Crystal record: TaSnPtS6 (P3m1)

The starting structure is that of SnS2 (P-3m1), with 1/3 of the Sn replaced by Ta and 1/3 of the Sn replaced by Pt in one ordered arrangement.

Method
rev-vdW-DF2: plane-wave DFT (VASP), gave the structure

Computing times, on virtual CPUs of a shared server
Method | k-points | One run
rev-vdW-DF2 (VASP) | 10×10×2 | 3.1 min on 1 CPU
One run is the wall time to compute the 9-atom cell from scratch, at fixed geometry with those k-points, plus any analysis of its bands, orbitals and charges, which differs between methods.

The density of states is a broadened average over interpolated bands, and can be 20% or more from the value at the Fermi level itself. The formation energy's elemental references include the S8 molecule.

Structure
data_TaSnPtS6
_symmetry_space_group_name_H-M 'P3m1'
_symmetry_Int_Tables_number 156
_cell_length_a 3.537
_cell_length_b 3.537
_cell_length_c 16.934
_cell_angle_alpha 90
_cell_angle_beta 90
_cell_angle_gamma 120
loop_
_atom_site_label
_atom_site_fract_x
_atom_site_fract_y
_atom_site_fract_z
S1 0.3333 0.6667 0.9215
S2 0.6667 0.3333 0.7534
S3 0.3333 0.6667 0.572
S4 0.6667 0.3333 0.4034
S5 0.3333 0.6667 0.2559
S6 0.6667 0.3333 0.094
Sn1 0 0 0.6627
Ta1 0 0 0.0077
Pt1 0 0 0.3295

Properties
Property | rev-vdW-DF2
Formation energy (eV/atom) | −0.690
Volume per atom (Å³) | 20.38
Density of states at E_F (states/eV per atom) | 0.24

It has no band gap in rev-vdW-DF2, and the states at the Fermi level are mainly Ta d.

Stability
At 0 K, local-orbital rev-vdW-DF2 in the program CP2K finds no imaginary vibration at the zone centre.